Relaxed structures: MnSi

In MnSi, every Mn atom was replaced by Ti or V. Each began in the structure of MnSi, and the atoms and the lattice relaxed within its symmetry.

MnSi (P213), spin-polarized, relaxed in r2SCAN+rVV10 (our DFT code):
{"group": "P2_13", "cell": {"a": 4.547}, "sites": [["Mn", "4a", 0.1107, 0.1107, 0.1107], ["Si", "4a", 0.0954, 0.5954, 0.9046]]}

TiSi (P213), unstable to distortion according to a learned potential, relaxed in r2SCAN (our DFT code):
{"group": "P2_13", "cell": {"a": 4.959}, "sites": [["Si", "4a", 0.0931, 0.5931, 0.9069], ["Ti", "4a", 0.1069, 0.1069, 0.1069]]}

TiSi (P213), unstable to distortion according to a learned potential, relaxed in PBEsol (our DFT code):
{"group": "P2_13", "cell": {"a": 4.925}, "sites": [["Si", "4a", 0.0936, 0.5936, 0.9064], ["Ti", "4a", 0.1064, 0.1064, 0.1064]]}

TiSi (P213), unstable to distortion according to a learned potential, relaxed in LDA (VASP):
{"group": "P2_13", "cell": {"a": 4.891}, "sites": [["Si", "4a", 0.0935, 0.5935, 0.9065], ["Ti", "4a", 0.1062, 0.1062, 0.1062]]}

TiSi (P213), unstable to distortion according to a learned potential, relaxed in r2SCAN+rVV10 (our DFT code):
{"group": "P2_13", "cell": {"a": 4.95}, "sites": [["Si", "4a", 0.0932, 0.5932, 0.9068], ["Ti", "4a", 0.1067, 0.1067, 0.1067]]}

VSi (P213), relaxed in LDA (VASP):
{"group": "P2_13", "cell": {"a": 4.666}, "sites": [["Si", "4a", 0.0972, 0.5972, 0.9028], ["V", "4a", 0.1109, 0.1109, 0.1109]]}

VSi (P213), relaxed in r2SCAN+rVV10 (our DFT code):
{"group": "P2_13", "cell": {"a": 4.703}, "sites": [["Si", "4a", 0.0973, 0.5973, 0.9027], ["V", "4a", 0.1114, 0.1114, 0.1114]]}

TiSi (P213), held on the lattice of MnSi, relaxed in r2SCAN (our DFT code):
{"group": "P2_13", "cell": {"a": 4.556}, "sites": [["Si", "4a", 0.0943, 0.5943, 0.9057], ["Ti", "4a", 0.1013, 0.1013, 0.1013]]}

TiSi (P213), held on the lattice of MnSi, relaxed in PBEsol (our DFT code):
{"group": "P2_13", "cell": {"a": 4.471}, "sites": [["Si", "4a", 0.0946, 0.5946, 0.9054], ["Ti", "4a", 0.1, 0.1, 0.1]]}

TiSi (P213), held on the lattice of MnSi, relaxed in LDA (VASP):
{"group": "P2_13", "cell": {"a": 4.434}, "sites": [["Si", "4a", 0.0945, 0.5945, 0.9055], ["Ti", "4a", 0.0995, 0.0995, 0.0995]]}

TiSi (P213), held on the lattice of MnSi, relaxed in r2SCAN+rVV10 (our DFT code):
{"group": "P2_13", "cell": {"a": 4.547}, "sites": [["Si", "4a", 0.0944, 0.5944, 0.9056], ["Ti", "4a", 0.1011, 0.1011, 0.1011]]}
